Mn2SbP4 (Pnma)

The starting structure is that of Nb2P5 (Pnma), with Nb replaced by Mn, and the P on one of its sites replaced by Sb.

Method
VASP relaxed the atoms and the lattice in PBE, with PBE PAW potentials (P, Mn_pv, Sb), a 520 eV cutoff, Gaussian smearing of 0.1 eV and 2×8×4 k-points along the computed cell's own vectors. The spins are collinear and spin–orbit coupling is left out, so no moment has an orbital part. An atom's moment is the part within a sphere round it, so the atoms' moments needn't add up to the cell's. In a test, such moments on V to Ni lay typically 0.2 to 0.4 μB from measured ordered moments. In a test, a search of spin orders like the one below ended with antiparallel spins for three in four known antiferromagnets, and with parallel ones for seven in eight ferromagnets.

Computing times, on virtual CPUs of a shared Intel Xeon server
Method | k-points | Work | Runs | Total CPU time
PBE (VASP) | 2×8×4 | 1 cell of 28 atoms, relaxed | 13 | 22 h
A total includes any relaxation, mostly from another method's geometry, and further runs for band edges, spin states, other properties or references, whose cells and meshes can differ.

The PBE formation energy is against the pure elements, each relaxed by the same method, and has no fitted corrections. In a test on known compounds, such values lay typically 0.05 eV per atom from measured enthalpies, and over 0.18 in one case of ten. It doesn't show whether the crystal is stable against other compounds.

Structure
The crystal is orthorhombic (Pnma). Its 28-atom cell in POSCAR format:
Mn2SbP4
1.0
15.2132 0 0
0 3.4553 0
0 0 7.9845
P Mn Sb
16 8 4
Direct
0.6793 0.75 0.1621
0.3207 0.25 0.8379
0.8207 0.25 0.6621
0.1793 0.75 0.3379
0.0422 0.25 0.4521
0.9578 0.75 0.5479
0.4578 0.75 0.9521
0.5422 0.25 0.0479
0.3705 0.75 0.1762
0.6295 0.25 0.8238
0.1295 0.25 0.6762
0.8705 0.75 0.3238
0.9768 0.75 0.1234
0.0232 0.25 0.8766
0.5232 0.25 0.6234
0.4768 0.75 0.3766
0.7699 0.25 0.3073
0.2301 0.75 0.6927
0.7301 0.75 0.8073
0.2699 0.25 0.1927
0.5785 0.25 0.3332
0.4215 0.75 0.6668
0.9215 0.75 0.8332
0.0785 0.25 0.1668
0.8151 0.25 0.0007
0.1849 0.75 0.9993
0.6849 0.75 0.5007
0.3151 0.25 0.4993

Spin moments in μB, in the same order of atoms:
PBE: 0.03 −0.03 −0.03 0.03 0.00 0.00 0.00 0.00 0.03 −0.03 −0.03 0.03 −0.01 0.01 0.01 −0.01 −1.62 1.62 1.62 −1.62 1.55 −1.56 −1.56 1.55 0.00 0.00 0.00 0.00

Results
Property | Method and value
Net spin moment of the 28-atom cell | PBE gives 0.00 μB
Formation energy | PBE gives −0.106 eV/atom
Volume | PBE gives 14.99 Å³ per atom

In PBE the state given has antiparallel spins that cancel, and no gap or one of under 0.1 eV. Its spins started with sizes of 4 μB on some of the Mn. The crystal was first relaxed from a start with parallel spins, and two other patterns of signs were then tried at that geometry. The lower lay 3 meV per atom of Mn below the first state, so it was relaxed in its turn and is the one given. The first had parallel spins, with a net moment of 3.99 μB for this cell. So small a difference leaves the true order open. The relaxation kept the symmetry of the atoms and their starting spins. Any distortions of under 0.02 Å were then averaged out.